Relaxed structures: WMoSe4

One point defect at a time was put into WMoSe4: Se vacancy (next to 3 W); W-on-Se antisite (next to 3 Mo); Li interstitial. The perfect cell has 24 atoms. Its lattice was held, and the atoms relaxed.

A neutral Se vacancy (next to 3 W) in WMoSe4 (P-6m2), 24-atom cell, relaxed in rVV10:
{"group": "P3m1", "cell": {"a": 6.708, "c": 13.198}, "sites": [["Mo", "1a", 0, 0, 0.0008], ["Mo", "3d", 0.5, 0, 0.0013], ["Se", "1a", 0, 0, 0.6331], ["Se", "1b", "1/3", "2/3", 0.1292], ["Se", "1b", "1/3", "2/3", 0.8732], ["Se", "3d", 0.0005, 0.5003, 0.3709], ["Se", "3d", 0.3325, 0.1663, 0.1291], ["Se", "3d", 0.3338, 0.1669, 0.8732], ["Se", "3d", 0.503, 0.006, 0.6247], ["W", "1b", "1/3", "2/3", 0.4983], ["W", "3d", 0.3156, 0.1578, 0.4989]]}

A neutral W-on-Se antisite (next to 3 Mo) in WMoSe4 (P-6m2), 24-atom cell, spin-polarized, relaxed in rVV10:
{"group": "P3m1", "cell": {"a": 6.708, "c": 13.198}, "sites": [["Mo", "1c", "2/3", "1/3", 0.0038], ["Mo", "3d", 0.165, 0.33, 0.0022], ["Se", "1a", 0, 0, 0.8706], ["Se", "1c", "2/3", "1/3", 0.3688], ["Se", "1c", "2/3", "1/3", 0.6264], ["Se", "3d", 0.1653, 0.3305, 0.3692], ["Se", "3d", 0.1673, 0.3346, 0.6267], ["Se", "3d", 0.5008, 0.0016, 0.1325], ["Se", "3d", 0.5026, 0.0051, 0.8725], ["W", "1a", 0, 0, 0.1298], ["W", "1a", 0, 0, 0.4992], ["W", "3d", 0.5004, 0.0007, 0.4974]]}

A neutral Li interstitial in WMoSe4 (P-6m2), 24-atom cell, spin-polarized, relaxed in rVV10:
{"group": "P3m1", "cell": {"a": 6.708, "c": 13.198}, "sites": [["Li", "1a", 0, 0, 0.7532], ["Mo", "1b", "1/3", "2/3", 0.0062], ["Mo", "3d", 0.3361, 0.1681, 0.0057], ["Se", "1b", "1/3", "2/3", 0.3646], ["Se", "1b", "1/3", "2/3", 0.6244], ["Se", "1c", "2/3", "1/3", 0.1341], ["Se", "1c", "2/3", "1/3", 0.8763], ["Se", "3d", 0.1664, 0.3329, 0.1335], ["Se", "3d", 0.1679, 0.3359, 0.8783], ["Se", "3d", 0.3332, 0.1666, 0.3654], ["Se", "3d", 0.3353, 0.1676, 0.6223], ["W", "1c", "2/3", "1/3", 0.4937], ["W", "3d", 0.168, 0.336, 0.4941]]}
